Relaxed structures: C2H2Cl4

In C2H2Cl4, every C atom was replaced by Si, Sn or Pb. Each began in the structure of C2H2Cl4, and the atoms and the lattice relaxed within its symmetry.

C2H2Cl4 (P21/c), relaxed in r2SCAN+rVV10:
{"group": "P2_1/c", "cell": {"a": 6.312, "b": 6.132, "c": 7.262, "beta": 105.5}, "sites": [["C", "4e", 0.1118, 0.5155, 0.98], ["Cl", "4e", 0.1901, 0.7055, 0.5098], ["Cl", "4e", 0.3141, 0.1472, 0.639], ["H", "4e", 0.1077, 0.0314, 0.3345]]}

C2H2Cl4 (P21/c), relaxed in rVV10:
{"group": "P2_1/c", "cell": {"a": 6.338, "b": 6.1, "c": 7.27, "beta": 105.86}, "sites": [["C", "4e", 0.1117, 0.5146, 0.9797], ["Cl", "4e", 0.1941, 0.7027, 0.5092], ["Cl", "4e", 0.3163, 0.1515, 0.6401], ["H", "4e", 0.1067, 0.0332, 0.3335]]}

Si2H2Cl4 (P21/c), relaxed in r2SCAN+rVV10:
{"group": "P2_1/c", "cell": {"a": 6.993, "b": 6.47, "c": 8.294, "beta": 105.57}, "sites": [["Cl", "4e", 0.2112, 0.6626, 0.4866], ["Cl", "4e", 0.3669, 0.1266, 0.6503], ["H", "4e", 0.1616, 0.0478, 0.3057], ["Si", "4e", 0.1535, 0.5261, 0.972]]}

Si2H2Cl4 (P21/c), relaxed in rVV10:
{"group": "P2_1/c", "cell": {"a": 7.029, "b": 6.428, "c": 8.201, "beta": 105.65}, "sites": [["Cl", "4e", 0.2129, 0.6582, 0.4858], ["Cl", "4e", 0.3681, 0.1308, 0.6527], ["H", "4e", 0.1613, 0.0492, 0.3016], ["Si", "4e", 0.1533, 0.5252, 0.9706]]}

Sn2H2Cl4 (P21/c), relaxed in r2SCAN+rVV10:
{"group": "P2_1/c", "cell": {"a": 7.535, "b": 6.177, "c": 8.83, "beta": 106.8}, "sites": [["Cl", "4e", 0.213, 0.603, 0.4523], ["Cl", "4e", 0.4083, 0.1116, 0.6586], ["H", "4e", 0.1842, 0.0815, 0.2804], ["Sn", "4e", 0.1626, 0.5206, 0.9529]]}

Sn2H2Cl4 (P21/c), relaxed in rVV10:
{"group": "P2_1/c", "cell": {"a": 7.596, "b": 6.279, "c": 8.574, "beta": 106.81}, "sites": [["Cl", "4e", 0.2119, 0.6039, 0.4513], ["Cl", "4e", 0.4103, 0.1205, 0.6629], ["H", "4e", 0.1885, 0.0791, 0.2696], ["Sn", "4e", 0.1635, 0.5184, 0.9496]]}

Pb2H2Cl4 (P21/c), relaxed in rVV10:
{"group": "P2_1/c", "cell": {"a": 8.956, "b": 5.816, "c": 9.161, "beta": 118.59}, "sites": [["Cl", "4e", 0.1217, 0.0231, 0.2241], ["Cl", "4e", 0.4402, 0.7289, 0.1226], ["H", "4e", 0.3473, 0.6498, 0.4828], ["Pb", "4e", 0.144, 0.5194, 0.1912]]}
